Hexagonal TbMn6Sn6 from first principles

The starting structure is Materials Project mp-20780.

VASP relaxed the atoms and the lattice in PBE, with PBE PAW potentials (Mn_pv, Sn_d, Tb_3), a 520 eV cutoff, Gaussian smearing of 0.1 eV and 6×6×3 k-points along the computed cell's own vectors. The spins are collinear and spin–orbit coupling is left out, so no moment has an orbital part. An atom's moment is the part within a sphere round it, so the atoms' moments needn't add up to the cell's. In a test, such moments on V to Ni lay typically 0.2 to 0.4 μB from measured ordered moments. In a test, a search of spin orders like the one below ended with antiparallel spins for three in four known antiferromagnets, and with parallel ones for seven in eight ferromagnets.

Computing times, on virtual CPUs of a shared Intel Xeon server
Method | k-points | Work | Runs | Total CPU time
PBE (VASP) | 6×6×3 | 1 cell of 13 atoms, relaxed | 6 | 4.2 h
A total includes any relaxation, mostly from another method's geometry, and further runs for band edges, spin states, other properties or references, whose cells and meshes can differ.

The 4f electrons of Tb are frozen in the core, as in Tb³⁺, so no computed moment includes theirs. By Hund's rules the free ion has 9 μB, from spin and orbit together, and a crystal's field can lower that. The PBE formation energy is against the pure elements, each relaxed by the same method, and has no fitted corrections. In a test on known compounds, such values lay typically 0.05 eV per atom from measured enthalpies, and over 0.18 in one case of ten. It doesn't show whether the crystal is stable against other compounds.

The crystal is hexagonal, P6/mmm (No. 191), with a = 5.455 Å, c = 8.989 Å. These and the sites are of the conventional cell, and the computed one has 13 atoms.

Element | Site | Position | Spin moment in PBE, without the 4f electrons of Tb (μB)
Mn | 6i | 0, 1/2, 0.2483 | 2.34
Sn | 2c | 1/3, 2/3, 0 | −0.14
Sn | 2d | 1/3, 2/3, 1/2 | −0.14
Sn | 2e | 0, 0, 0.3338 | −0.13
Tb | 1a | 0, 0, 0 | −0.36

Net spin moment of the 13-atom cell, without the 4f electrons of Tb: PBE gives 12.87 μB
Formation energy: PBE gives −0.122 eV/atom
Volume: PBE gives 17.82 Å³ per atom

In PBE the state given has antiparallel spins that don't cancel, and no gap or one of under 0.1 eV. Its spins started with sizes of 4 μB on Mn. The crystal was first relaxed from a start with parallel spins, and two other patterns of signs were then tried at that geometry. The first state is the one given. The nearest other had antiparallel spins that cancel, and lay 26 meV per atom of Mn above it. An order that wasn't tried may lie lower. The relaxation kept the symmetry of the atoms and their starting spins. Any distortions of under 0.02 Å were then averaged out.

The measured lattice constant a is 5.5305 Å (Wenzel et al., 2022; the middle of 5 reports), while PBE gives 5.455 Å. The measured lattice constant c is 9.0223 Å (Wenzel et al., 2022; the middle of 5 reports), while PBE gives 8.989 Å. The measured saturation moment per atom is 0.3077 μB at 2 K (Riberolles et al., 2021; the middle of 3 reports; it includes the orbital moment). The measured ordered moment of Tb is 9 μB at 4 K (quoted by Riberolles et al., 2021; the middle of 3 reports; it includes the orbital moment). The measured ordered moment of Mn is 2.39 μB (quoted by Lee et al., 2023; the middle of 3 reports; it includes the orbital moment). The measured magnetic order is ferrimagnetic at 7 K (Riberolles et al., 2021; the middle of 4 reports).